Magnetic moments of BaNi2Ga9 (P6/mmm)

The starting structure is that of BaNi2Al9 (P6/mmm), with Al replaced by Ga.

Method
VASP relaxed the atoms and the lattice in PBE, with PBE PAW potentials (Ni_pv, Ga_d, Ba_sv_GW), a 520 eV cutoff, Gaussian smearing of 0.1 eV and 4×4×7 k-points along the computed cell's own vectors. The spins are collinear and spin–orbit coupling is left out, so no moment has an orbital part. An atom's moment is the part within a sphere round it, so the atoms' moments needn't add up to the cell's.

Computing times, on virtual CPUs of a shared server
Method | k-points | Work | Runs | Total CPU time
PBE (VASP) | 4×4×7 | 1 cell of 12 atoms, relaxed | 6 | 5 h
A total includes any relaxation, mostly from another method's geometry, and further runs for band edges, spin states, other properties or references, whose cells and meshes can differ.

The PBE formation energy is against the pure elements, each relaxed by the same method, and has no fitted corrections. In a test on known compounds, such values lay typically 0.05 eV per atom from measured enthalpies, and over 0.18 in one case of ten. It doesn't show whether the crystal is stable against other compounds.

Results
Net spin moment of the 12-atom cell: PBE gives 0.00 μB
Formation energy: PBE gives −0.325 eV/atom
Volume: PBE gives 18.72 Å³ per atom

In PBE the state given has no atom with a moment of 0.1 μB or more, and no gap or one of under 0.1 eV. Its spins started with sizes of 1.5 μB on Ni. The crystal was first relaxed from a start with parallel spins, and two other patterns of signs were then tried at that geometry. Both ended with much the same moments as the first. An order that wasn't tried may lie lower. The relaxation kept the symmetry of the atoms and their starting spins. Any distortions of under 0.02 Å were then averaged out.

Structure
The crystal is hexagonal (P6/mmm). Its 12-atom cell in POSCAR format:
BaNi2Ga9
1.0
8.0367 0 0
-4.0184 6.96 0
0 0 4.0166
Ni Ga Ba
2 9 1
Direct
0.6667 0.3333 0
0.3333 0.6667 0
0.5 0 0
0.5 0.5 0
0 0.5 0
0.2098 0.4197 0.5
0.7902 0.2098 0.5
0.4197 0.2098 0.5
0.5803 0.7902 0.5
0.2098 0.7902 0.5
0.7902 0.5803 0.5
0 0 0

Spin moments in μB, in the same order of atoms:
PBE: 0.00 0.00 0.00 0.00 0.00 0.00 0.00 0.00 0.00 0.00 0.00 0.00